Crystal record: TmCo9Si4 (I4/mcm)

The starting structure is that of YCo9Si4 (I4/mcm), with Y replaced by Tm.

VASP relaxed the atoms and the lattice in PBE, with PBE PAW potentials (Si, Co, Tm_3), a 520 eV cutoff, Gaussian smearing of 0.1 eV and 5×5×5 k-points along the computed cell's own vectors. The spins are collinear and spin–orbit coupling is left out, so no moment has an orbital part. An atom's moment is the part within a sphere round it, so the atoms' moments needn't add up to the cell's. In a test, such moments on V to Ni lay typically 0.2 to 0.4 μB from measured ordered moments. In a test, a search of spin orders like the one below ended with antiparallel spins for three in four known antiferromagnets, and with parallel ones for seven in eight ferromagnets.

Computing times, on virtual CPUs of a shared Intel Xeon server
Method | k-points | Work | Runs | Total CPU time
PBE (VASP) | 5×5×5 | 1 cell of 28 atoms, relaxed | 4 | 4.8 h
A total includes any relaxation, mostly from another method's geometry, and further runs for band edges, spin states, other properties or references, whose cells and meshes can differ.

The 4f electrons of Tm are frozen in the core, as in Tm³⁺, so no computed moment includes theirs. By Hund's rules the free ion has 7 μB, from spin and orbit together, and a crystal's field can lower that. The PBE formation energy is against the pure elements, each relaxed by the same method, and has no fitted corrections. In a test on known compounds, such values lay typically 0.05 eV per atom from measured enthalpies, and over 0.18 in one case of ten. It doesn't show whether the crystal is stable against other compounds.

The crystal is tetragonal, I4/mcm (No. 140), with a = 7.677 Å, c = 11.413 Å. These and the sites are of the conventional cell, and the computed one has 28 atoms.

Element | Site | Position | Spin moment in PBE, without the 4f electrons of Tm (μB)
Si | 16l | 0.1676, 0.3324, 0.1223 | −0.02
Co | 16k | 0.1974, 0.0705, 0 | 0.94
Co | 16l | 0.3676, 0.1324, 0.1808 | 0.31
Co | 4d | 0, 1/2, 0 | 0.32
Tm | 4a | 0, 0, 1/4 | −0.08

Net spin moment of the 28-atom cell, without the 4f electrons of Tm: PBE gives 9.91 μB
Formation energy: PBE gives −0.483 eV/atom
Volume: PBE gives 12.01 Å³ per atom

In PBE the state given has parallel spins, and no gap or one of under 0.1 eV. Its spins started with sizes of 2.5 μB on Co. The crystal was first relaxed from a start with parallel spins, and two other patterns of signs were then tried at that geometry. The first state is the one given. The nearest other had antiparallel spins that cancel, and lay 4 meV per atom of Co above it. So small a difference leaves the true order open. The relaxation kept the symmetry of the atoms and their starting spins. Any distortions of under 0.02 Å were then averaged out.